Computed properties of Al4AsP3 (Cm)

This crystal was built from InAs (P63mc) by replacing In by Al, then replacing 75% of the As by P in an ordered pattern.

How was it computed?
We optimised the atoms and lattice with plane-wave PBEsol in VASP, keeping the symmetry. We then ran the hybrid PBE0@PBE (GPAW) and r2SCAN (GPAW) on the result. For comparison we relaxed it with the machine-learned potential PET-OMat-S.

Computing times, on virtual CPUs of a shared server
Method | k-points | One run
PBEsol (VASP) | 6×6×6 | not given
r2SCAN (GPAW) | 6×6×6 | 4.7 min on 2 CPUs
PBE0@PBE (GPAW) | 3×3×3 | 66 s on 2 CPUs
PET-OMat-S | n/a | under 1 s on 1 CPU
One run is the wall time to compute the 8-atom cell from scratch, at fixed geometry with those k-points, plus any analysis of its bands, orbitals and charges, which differs between methods.

The PBE0@PBE k-mesh misses a band edge, which was reached by a step of 0.35 eV along the PBEsol bands. The formation energy's elemental references include orthorhombic P.

Where are the atoms?
Monoclinic, Cm (No. 8), with a = 14.467 Å, b = 3.900 Å, c = 6.747 Å, β = 117.8°
P 2a (0.9396, 0, 0.272), 2a (0.4362, 0, 0.770), 2a (0.6874, 0, 0.354)
As 2a (0.1871, 0, 0.855)
Al 2a (0.7539, 0, 0.093), 2a (0.2504, 0, 0.578), 2a (0.9960, 0, 0.664), 2a (0.5004, 0, 0.166)

What is known of its stability?
At 0 K, PET-OMat-S finds no imaginary vibration in a supercell of 32 atoms. Its PBEsol energy of mixing from AlAs and AlP in the P63mc structure is +6 meV/atom.

What does the calculation predict?
Property | Method and value
Band gap (eV) | PBEsol gives 1.69, PBE0@PBE gives 3.18, r2SCAN gives 2.16
Formation energy (eV/atom) | PBEsol gives −0.530, PET-OMat-S gives −0.584
Volume per atom (Å³) | PBEsol gives 21.05, PET-OMat-S gives 21.50
Bulk modulus (GPa) | PET-OMat-S gives 78
Harmonic-mean hole mass (m_e) | PBEsol gives 0.39, r2SCAN gives 0.41

In PBEsol the gap is indirect; the valence edge is mainly P p and As p.